Dy2Fe5Ge8 (P-3m1)

The starting structure is that of Gd2Fe5Si8 (P-3m1), with Gd replaced by Dy, and Si replaced by Ge.

VASP relaxed the atoms and the lattice in PBE, with PBE PAW potentials (Fe_pv, Ge_d, Dy_3), a 520 eV cutoff, Gaussian smearing of 0.1 eV and 8×8×2 k-points along the computed cell's own vectors. The spins are collinear and spin–orbit coupling is left out, so no moment has an orbital part. An atom's moment is the part within a sphere round it, so the atoms' moments needn't add up to the cell's.

Computing times, on virtual CPUs of a shared Intel Xeon server
Method | k-points | Work | Runs | Total CPU time
PBE (VASP) | 8×8×2 | 1 cell of 15 atoms, relaxed | 4 | 2.5 h
A total includes any relaxation, mostly from another method's geometry, and further runs for band edges, spin states, other properties or references, whose cells and meshes can differ.

The 4f electrons of Dy are frozen in the core, as in Dy³⁺, so no computed moment includes theirs. By Hund's rules the free ion has 10 μB, from spin and orbit together, and a crystal's field can lower that. The PBE formation energy is against the pure elements, each relaxed by the same method, and has no fitted corrections. In a test on known compounds, such values lay typically 0.05 eV per atom from measured enthalpies, and over 0.18 in one case of ten. It doesn't show whether the crystal is stable against other compounds.

The crystal is trigonal (P-3m1). Its 15-atom cell in POSCAR format:
Dy2Fe5Ge8
1.0
4.0267 0 0
-2.0133 3.4872 0
0 0 16.7292
Fe Ge Dy
5 8 2
Direct
0.3333 0.6667 0.5979
0.6667 0.3333 0.4021
0.6667 0.3333 0.1045
0.3333 0.6667 0.8955
0 0 0.5
0.3333 0.6667 0.4478
0.6667 0.3333 0.5522
0.6667 0.3333 0.957
0.3333 0.6667 0.043
0 0 0.6501
0 0 0.3499
0 0 0.1396
0 0 0.8604
0.3333 0.6667 0.2453
0.6667 0.3333 0.7547

Spin moments in μB, without the 4f electrons of Dy, in the same order of atoms:
PBE: 0.00 0.00 0.00 0.00 0.00 0.00 0.00 0.00 0.00 0.00 0.00 0.00 0.00 0.00 0.00

Net spin moment of the 15-atom cell, without the 4f electrons of Dy: PBE gives 0.00 μB
Formation energy: PBE gives −0.252 eV/atom
Volume: PBE gives 15.66 Å³ per atom

In PBE the state given has no atom with a moment of 0.1 μB or more, and no gap or one of under 0.1 eV. Its spins started with sizes of 3 μB on Fe. The crystal was first relaxed from a start with parallel spins, and two other patterns of signs were then tried at that geometry. Both ended with much the same moments as the first. An order that wasn't tried may lie lower. The relaxation kept the symmetry of the atoms and their starting spins. Any distortions of under 0.02 Å were then averaged out.